Relaxed structures: SnSe2

One point defect at a time was put into SnSe2: Se-on-Sn antisite; Se interstitial; F interstitial. The perfect cell has 27 atoms. Its lattice was held, and the atoms relaxed.

A neutral Se-on-Sn antisite in SnSe2 (P-3m1), 27-atom cell, relaxed in PBE+D3(BJ) (VASP):
{"group": "R-3m", "cell": {"a": 11.525, "c": 18.015}, "sites": [["Se", "3a", 0, 0, 0], ["Se", "18h", 0.1092, 0.2184, 0.9115], ["Se", "18h", 0.1101, 0.555, 0.9112], ["Se", "18h", 0.1107, 0.2215, 0.5788], ["Sn", "6c", 0, 0, 0.3321], ["Sn", "18f", 0, 0.3321, 0]]}

A neutral Se interstitial in SnSe2 (P-3m1), 27-atom cell, relaxed in PBE+D3(BJ) (VASP):
28
Lattice="0 6.6541 6.0051 -5.7627 3.3271 -6.0051 -5.7627 -3.3271 6.0051" pbc="T T T"
Se -7.69 4.114 -1.749
Se -9.616 1.11 -1.638
Se -5.797 1.108 -1.626
Se -1.953 1.089 -1.616
Se -3.877 4.451 -1.613
Sn -3.909 0.059 0.027
Sn -5.765 3.279 0.003
Sn -7.709 0.01 0.051
Sn -7.715 6.667 0.724
Se -7.712 2.246 1.648
Se -3.852 2.244 1.633
Se -5.688 5.496 1.685
Se -2.012 3.374 4.111
Se -11.255 4.594 4.256
Se -4.196 4.635 4.25
Se -5.766 1.139 4.389
Se -7.705 4.458 4.379
Sn -5.746 -3.278 5.994
Sn -7.701 0.004 5.954
Sn -3.881 -0.047 5.994
Sn -9.569 3.345 6.008
Sn -5.852 3.348 6.032
Se -5.797 -1.095 7.623
Se -7.716 2.205 7.638
Se -3.971 2.158 7.703
Se -9.648 5.548 7.653
Se -5.785 5.553 7.675
Se -1.938 5.679 7.703

A neutral F interstitial in SnSe2 (P-3m1), 27-atom cell, relaxed in PBE+D3(BJ) (VASP):
28
Lattice="0 6.6541 6.0051 -5.7627 3.3271 -6.0051 -5.7627 -3.3271 6.0051" pbc="T T T"
Sn -6.014 3.343 -5.573
Se -9.368 1.089 -1.779
Se -7.778 4.232 -1.679
Se -5.801 1.004 -1.566
Se -3.972 4.458 -1.542
Se -2.046 1.139 -1.436
F -6.168 7.083 -1.212
Sn -5.849 3.226 0.026
Sn -2.091 3.326 0.082
Sn -3.863 6.557 0.217
Se -7.797 2.174 1.632
Se -5.934 5.468 1.617
Se -3.964 2.153 1.71
Se -5.92 1.028 4.424
Se -3.885 4.398 4.395
Se -7.788 4.344 4.483
Sn -2.05 3.116 5.893
Sn -3.981 -0.091 5.987
Sn -5.837 3.265 5.995
Sn -7.691 6.572 6.112
Sn -3.941 6.605 6.066
Se -3.889 2.098 7.547
Se -2.045 5.289 7.619
Se -5.851 -1.076 7.74
Se -7.695 2.155 7.742
Se -5.806 5.435 7.689
Se -9.668 5.521 7.726
Se -5.058 2.574 10.162
